Relaxed structures: CdO

In CdO, a fraction x of the Cd atoms was replaced by Mg. Every composition used one cell of 8 atoms with 4 of these sites, and the atoms and the lattice relaxed.

MgCd3O4 (Pm-3m), unstable to distortion according to a learned potential, relaxed in PBEsol (VASP):
{"group": "Pm-3m", "cell": {"a": 4.626}, "sites": [["Cd", "3c", 0, 0.5, 0.5], ["Mg", "1a", 0, 0, 0], ["O", "1b", 0.5, 0.5, 0.5], ["O", "3d", 0, 0, 0.5]]}

MgCdO2 (P4/mmm), relaxed in PBEsol (VASP):
{"group": "P4/mmm", "cell": {"a": 3.201, "c": 4.525}, "sites": [["Cd", "1d", 0.5, 0.5, 0.5], ["Mg", "1a", 0, 0, 0], ["O", "1b", 0, 0, 0.5], ["O", "1c", 0.5, 0.5, 0]]}

Mg3CdO4 (Pm-3m), relaxed in PBEsol (VASP):
{"group": "Pm-3m", "cell": {"a": 4.396}, "sites": [["Cd", "1b", 0.5, 0.5, 0.5], ["Mg", "3d", 0, 0, 0.5], ["O", "1a", 0, 0, 0], ["O", "3c", 0, 0.5, 0.5]]}
